Relaxed structures: MnFeNi6

Biaxial strain was applied to MnFeNi6 in the (001) plane. Positive strain is tensile. The atoms and the rest of the lattice relaxed, so that the only stress is the imposed one.

MnFeNi6 (P4/mmm), spin-polarized, relaxed in PBE (VASP):
{"group": "P4/mmm", "cell": {"a": 5.027, "c": 3.561}, "sites": [["Fe", "1a", 0, 0, 0], ["Mn", "1c", 0.5, 0.5, 0], ["Ni", "2f", 0, 0.5, 0], ["Ni", "4k", 0.2473, 0.2473, 0.5]]}

MnFeNi6 (P4/mmm), -1.2% biaxial strain in the (001) plane, spin-polarized, relaxed in PBE (VASP):
{"group": "P4/mmm", "cell": {"a": 4.967, "c": 3.608}, "sites": [["Fe", "1a", 0, 0, 0], ["Mn", "1c", 0.5, 0.5, 0], ["Ni", "2f", 0, 0.5, 0], ["Ni", "4k", 0.2477, 0.2477, 0.5]]}

MnFeNi6 (P4/mmm), +1.2% biaxial strain in the (001) plane, spin-polarized, relaxed in PBE (VASP):
{"group": "P4/mmm", "cell": {"a": 5.087, "c": 3.514}, "sites": [["Fe", "1a", 0, 0, 0], ["Mn", "1c", 0.5, 0.5, 0], ["Ni", "2f", 0, 0.5, 0], ["Ni", "4k", 0.2469, 0.2469, 0.5]]}

MnFeNi6 (P4/mmm), +2.4% biaxial strain in the (001) plane, spin-polarized, relaxed in PBE (VASP):
{"group": "P4/mmm", "cell": {"a": 5.147, "c": 3.465}, "sites": [["Fe", "1a", 0, 0, 0], ["Mn", "1c", 0.5, 0.5, 0], ["Ni", "2f", 0, 0.5, 0], ["Ni", "4k", 0.2465, 0.2465, 0.5]]}

MnFeNi6 (P4/mmm), +2.4% biaxial strain in the (001) plane, other dimensions held, spin-polarized, relaxed in PBE (VASP):
{"group": "P4/mmm", "cell": {"a": 5.147, "c": 3.561}, "sites": [["Fe", "1a", 0, 0, 0], ["Mn", "1c", 0.5, 0.5, 0], ["Ni", "2f", 0, 0.5, 0], ["Ni", "4k", 0.2465, 0.2465, 0.5]]}
